Relaxed structures: SrPd2As2

In SrPd2As2, every Pd atom was replaced by Ni or Cu. Each began in the structure of SrPd2As2, and the atoms and the lattice relaxed within its symmetry.

SrPd2As2 (I4/mmm), relaxed in PBEsol (VASP):
{"group": "I4/mmm", "cell": {"a": 4.36, "c": 10.224}, "sites": [["As", "4e", 0, 0, 0.3754], ["Pd", "4d", 0, 0.5, 0.25], ["Sr", "2a", 0, 0, 0]]}

SrNi2As2 (I4/mmm), relaxed in PBEsol (VASP):
{"group": "I4/mmm", "cell": {"a": 4.117, "c": 10.146}, "sites": [["As", "4e", 0, 0, 0.362], ["Ni", "4d", 0, 0.5, 0.25], ["Sr", "2a", 0, 0, 0]]}

SrCu2As2 (I4/mmm), relaxed in PBEsol (VASP):
{"group": "I4/mmm", "cell": {"a": 4.142, "c": 10.781}, "sites": [["As", "4e", 0, 0, 0.3714], ["Cu", "4d", 0, 0.5, 0.25], ["Sr", "2a", 0, 0, 0]]}

SrCu2As2 (I4/mmm), held on the lattice of SrPd2As2, relaxed in PBEsol (VASP):
{"group": "I4/mmm", "cell": {"a": 4.361, "c": 10.224}, "sites": [["As", "4e", 0, 0, 0.3691], ["Cu", "4d", 0, 0.5, 0.25], ["Sr", "2a", 0, 0, 0]]}
